Relaxed structures: CdGeSe3

Sheets with different numbers of (0001) layers were taken from layered CdGeSe3, stacked as in the bulk. Each sheet stands free in vacuum, and its atoms and in-plane lattice relaxed.

A sheet of CdGeSe3 (R3m), 1 layer, relaxed in rVV10:
5
Lattice="3.8188 0 0 -1.9094 3.3072 0 0 0 19.3787" pbc="T T F"
Se 1.909 1.102 6.37
Ge 0 2.205 7.807
Se 0 0 9.502
Cd 1.909 1.102 11.511
Se 0 2.205 13.088

A sheet of CdGeSe3 (R3m), 2 layers, relaxed in rVV10:
10
Lattice="3.9023 0 0 -1.9512 3.3795 0 0 0 27.9862" pbc="T T F"
Se 1.951 1.127 6.343
Ge 0 2.253 7.737
Se 0 0 9.487
Cd 1.951 1.127 11.3
Se 0 2.253 12.857
Se 0 0 15.124
Ge 1.951 1.127 16.56
Se 0 2.253 18.233
Cd 0 0 20.238
Se 1.951 1.127 21.712

A sheet of CdGeSe3 (R3m), 3 layers, relaxed in rVV10:
15
Lattice="3.9282 0 0 -1.9641 3.4019 0 0 0 36.5937" pbc="T T F"
Se 1.964 1.134 6.295
Ge 0 2.268 7.685
Se 0 0 9.423
Cd 1.964 1.134 11.246
Se 0 2.268 12.774
Se 0 0 15.085
Ge 1.964 1.134 16.482
Se 0 2.268 18.233
Cd 0 0 20.039
Se 1.964 1.134 21.564
Se 0 2.268 23.795
Ge 0 0 25.222
Se 1.964 1.134 26.886
Cd 0 2.268 28.883
Se 0 0 30.333
